Relaxed structures: ScRhGaAl4

One point defect at a time was put into ScRhGaAl4: Al vacancy; Rh vacancy; Ga interstitial. The perfect cell has 28 atoms. Its lattice was held, and the atoms relaxed.

ScRhGaAl4 (P4/mmm), relaxed in r2SCAN+SOC:
{"group": "P4/mmm", "cell": {"a": 4.186, "c": 6.687}, "sites": [["Al", "4i", 0, 0.5, 0.2972], ["Ga", "1c", 0.5, 0.5, 0], ["Rh", "1b", 0, 0, 0.5], ["Sc", "1a", 0, 0, 0]]}

A neutral Al vacancy in ScRhGaAl4 (P4/mmm), 28-atom cell, relaxed in r2SCAN:
27
Lattice="0 8.3731 0 -8.3731 0 0 4.1866 4.1866 6.6869" pbc="T T T"
Sc 0 0.019 0.018
Sc -4.187 4.209 0.004
Sc 0 4.167 0.018
Sc -4.187 8.35 0.004
Al -4.187 2.093 1.983
Al -6.316 4.112 2.008
Al -2.057 4.112 2.008
Al -4.187 6.28 1.989
Al 0 6.28 1.98
Al -6.316 8.447 2.008
Al -2.057 8.447 2.008
Rh -4.187 4.187 3.341
Rh -4.187 8.373 3.341
Rh 0 4.257 3.377
Rh 0 8.303 3.377
Al 0 10.466 4.47
Al -2.09 4.177 4.702
Al 2.09 4.177 4.702
Al -4.187 6.28 4.719
Al 0 6.28 4.733
Al -2.09 8.383 4.702
Al 2.09 8.383 4.702
Al -4.187 10.466 4.701
Ga -2.09 6.28 6.685
Ga 2.09 6.28 6.685
Ga -2.092 10.466 6.685
Ga 2.092 10.466 6.685

A neutral Al vacancy in ScRhGaAl4 (P4/mmm), 28-atom cell, relaxed in PBEsol:
27
Lattice="0 8.3386 0 -8.3386 0 0 4.1693 4.1693 6.6731" pbc="T T T"
Sc 0 0.016 0.016
Ga -6.261 2.085 0.003
Ga -2.078 2.085 0.003
Sc -4.169 4.193 0.003
Sc 0 4.153 0.016
Ga -6.252 6.254 0
Ga -2.086 6.254 0
Sc -4.169 8.315 0.003
Al -4.169 2.085 1.969
Al -6.293 4.085 1.996
Al -2.045 4.085 1.996
Al -4.169 6.254 1.976
Al 0 6.254 1.968
Al -6.293 8.423 1.996
Al -2.045 8.423 1.996
Rh -4.169 4.169 3.331
Rh -4.169 8.338 3.331
Rh 0 4.238 3.37
Rh 0 8.27 3.37
Al 0 10.423 4.471
Al -2.084 4.163 4.7
Al 2.084 4.163 4.7
Al -4.169 6.254 4.712
Al 0 6.254 4.731
Al -2.084 8.345 4.7
Al 2.084 8.345 4.7
Al -4.169 10.423 4.695

A neutral Al vacancy in ScRhGaAl4 (P4/mmm), 28-atom cell, relaxed in r2SCAN+SOC:
27
Lattice="0 8.373 0 -8.373 0 0 4.1865 4.1865 6.6865" pbc="T T T"
Sc 0 0.019 0.018
Sc -4.186 4.21 0.003
Sc 0 4.167 0.018
Sc -4.186 8.35 0.003
Al -4.186 2.093 1.983
Al -6.316 4.111 2.008
Al -2.057 4.111 2.008
Al -4.186 6.28 1.989
Al 0 6.28 1.98
Al -6.316 8.448 2.008
Al -2.057 8.448 2.008
Rh -4.186 4.187 3.341
Rh -4.186 8.373 3.341
Rh 0 4.257 3.377
Rh 0 8.303 3.377
Al 0 10.466 4.469
Al -2.09 4.177 4.702
Al 2.09 4.177 4.702
Al -4.186 6.28 4.719
Al 0 6.28 4.733
Al -2.09 8.383 4.702
Al 2.09 8.383 4.702
Al -4.186 10.466 4.701
Ga -2.09 6.28 6.685
Ga 2.09 6.28 6.685
Ga -2.092 10.466 6.684
Ga 2.092 10.466 6.684

A neutral Rh vacancy in ScRhGaAl4 (P4/mmm), 28-atom cell, relaxed in r2SCAN:
{"group": "I4/mmm", "cell": {"a": 8.373, "c": 13.374}, "sites": [["Al", "16n", 0, 0.2411, 0.0994], ["Al", "16n", 0, 0.2508, 0.3981], ["Ga", "8f", 0.25, 0.25, 0.25], ["Rh", "2b", 0, 0, 0.5], ["Rh", "4c", 0, 0.5, 0], ["Sc", "4d", 0, 0.5, 0.25], ["Sc", "4e", 0, 0, 0.2503]]}

A neutral Rh vacancy in ScRhGaAl4 (P4/mmm), 28-atom cell, relaxed in PBEsol:
{"group": "I4/mmm", "cell": {"a": 8.339, "c": 13.346}, "sites": [["Al", "16n", 0, 0.2409, 0.0998], ["Al", "16n", 0, 0.2509, 0.3976], ["Ga", "8f", 0.25, 0.25, 0.25], ["Rh", "2b", 0, 0, 0.5], ["Rh", "4c", 0, 0.5, 0], ["Sc", "4d", 0, 0.5, 0.25], ["Sc", "4e", 0, 0, 0.2503]]}

A neutral Rh vacancy in ScRhGaAl4 (P4/mmm), 28-atom cell, relaxed in r2SCAN+SOC:
{"group": "I4/mmm", "cell": {"a": 8.373, "c": 13.373}, "sites": [["Al", "16n", 0, 0.2411, 0.0995], ["Al", "16n", 0, 0.2508, 0.3981], ["Ga", "8f", 0.25, 0.25, 0.25], ["Rh", "2b", 0, 0, 0.5], ["Rh", "4c", 0, 0.5, 0], ["Sc", "4d", 0, 0.5, 0.25], ["Sc", "4e", 0, 0, 0.2504]]}
